Relaxed structures: Bi2O2Te

Films of Bi2O2Te with (101) faces were cut to different thicknesses. Each has the bulk's composition, and bare surfaces. The in-plane lattice was held at the bulk's, and all atoms relaxed.

Bi2O2Te (I4/mmm), relaxed in PBE (Quantum ESPRESSO):
{"group": "I4/mmm", "cell": {"a": 4.024, "c": 12.906}, "sites": [["Bi", "4e", 0, 0, 0.3465], ["O", "4d", 0, 0.5, 0.25], ["Te", "2a", 0, 0, 0]]}

The (101) surface of Bi2O2Te (I4/mmm), 3.8 Å film, relaxed in PBE (Quantum ESPRESSO):
5
Lattice="4.0241 0 0 -2.0121 6.7592 0 0 0 15.6597" pbc="T T F"
O 0 2.289 6.844
Bi 2.012 1.045 6.942
Te 2.012 5.562 7.83
Bi 0 3.32 8.717
O 2.012 2.076 8.816

The (101) surface of Bi2O2Te (I4/mmm), 7.7 Å film, relaxed in PBE (Quantum ESPRESSO):
10
Lattice="4.0241 0 0 -2.0121 6.7592 0 0 0 19.4976" pbc="T T F"
Bi 2.012 0.967 6.782
O 0 2.186 6.908
Te 2.012 5.56 7.78
O 2.012 1.817 8.803
Bi 0 3.068 8.913
Bi 2.012 0.1 10.585
O 0 1.351 10.695
Te 2.012 4.367 11.717
O 2.012 0.982 12.589
Bi 0 2.201 12.716

The (101) surface of Bi2O2Te (I4/mmm), 11.5 Å film, relaxed in PBE (Quantum ESPRESSO):
15
Lattice="4.0241 0 0 -2.0121 6.7592 0 0 0 23.3355" pbc="T T F"
Bi 2.012 0.955 6.746
O 0 2.155 6.921
Te 2.012 5.537 7.765
O 2.012 1.774 8.784
Bi 0 2.963 8.975
Bi 0 6.736 10.458
O 0 1.26 10.693
Te 2.012 4.365 11.668
O 2.012 0.711 12.643
Bi 0 1.994 12.877
Bi 0 5.767 14.36
O 0 0.197 14.551
Te 2.012 3.193 15.57
O 0 6.575 16.415
Bi 0 1.016 16.589
